Relaxed structures: Zr4CoPd

One point defect at a time was put into Zr4CoPd: Pd vacancy; Co-on-Pd antisite; Zr-on-Pd antisite. The perfect cell has 24 atoms. Its lattice was held, and the atoms relaxed.

A neutral Pd vacancy in Zr4CoPd (P4/mcc), 24-atom cell, relaxed in r2SCAN:
{"group": "I422", "cell": {"a": 9.181, "c": 10.942}, "sites": [["Co", "4c", 0, 0.5, 0], ["Co", "4d", 0, 0.5, 0.25], ["Pd", "2a", 0, 0, 0], ["Pd", "4e", 0, 0, 0.2533], ["Zr", "16k", 0.0844, 0.2594, 0.3758], ["Zr", "16k", 0.0855, 0.2636, 0.875]]}

A neutral Pd vacancy in Zr4CoPd (P4/mcc), 24-atom cell, relaxed in PBEsol:
{"group": "I422", "cell": {"a": 9.108, "c": 10.75}, "sites": [["Co", "4c", 0, 0.5, 0], ["Co", "4d", 0, 0.5, 0.25], ["Pd", "2a", 0, 0, 0], ["Pd", "4e", 0, 0, 0.2536], ["Zr", "16k", 0.0857, 0.2581, 0.3766], ["Zr", "16k", 0.0862, 0.2628, 0.8747]]}

A neutral Co-on-Pd antisite in Zr4CoPd (P4/mcc), 24-atom cell, relaxed in r2SCAN:
{"group": "I422", "cell": {"a": 9.181, "c": 10.942}, "sites": [["Co", "2b", 0, 0, 0.5], ["Co", "4c", 0, 0.5, 0], ["Co", "4d", 0, 0.5, 0.25], ["Pd", "2a", 0, 0, 0], ["Pd", "4e", 0, 0, 0.251], ["Zr", "16k", 0.0832, 0.2652, 0.8753], ["Zr", "16k", 0.0834, 0.2541, 0.378]]}

A neutral Co-on-Pd antisite in Zr4CoPd (P4/mcc), 24-atom cell, relaxed in PBEsol:
{"group": "I422", "cell": {"a": 9.108, "c": 10.75}, "sites": [["Co", "2b", 0, 0, 0.5], ["Co", "4c", 0, 0.5, 0], ["Co", "4d", 0, 0.5, 0.25], ["Pd", "2a", 0, 0, 0], ["Pd", "4e", 0, 0, 0.2518], ["Zr", "16k", 0.0847, 0.2638, 0.8751], ["Zr", "16k", 0.085, 0.2543, 0.3781]]}

A neutral Zr-on-Pd antisite in Zr4CoPd (P4/mcc), 24-atom cell, relaxed in r2SCAN:
{"group": "I422", "cell": {"a": 9.181, "c": 10.942}, "sites": [["Co", "4c", 0, 0.5, 0], ["Co", "4d", 0, 0.5, 0.25], ["Pd", "2a", 0, 0, 0], ["Pd", "4e", 0, 0, 0.247], ["Zr", "2b", 0, 0, 0.5], ["Zr", "16k", 0.0863, 0.2587, 0.8757], ["Zr", "16k", 0.0871, 0.2721, 0.3734]]}

A neutral Zr-on-Pd antisite in Zr4CoPd (P4/mcc), 24-atom cell, relaxed in PBEsol:
{"group": "I422", "cell": {"a": 9.108, "c": 10.75}, "sites": [["Co", "4c", 0, 0.5, 0], ["Co", "4d", 0, 0.5, 0.25], ["Pd", "2a", 0, 0, 0], ["Pd", "4e", 0, 0, 0.2463], ["Zr", "2b", 0, 0, 0.5], ["Zr", "16k", 0.0873, 0.2701, 0.3724], ["Zr", "16k", 0.088, 0.2587, 0.8763]]}
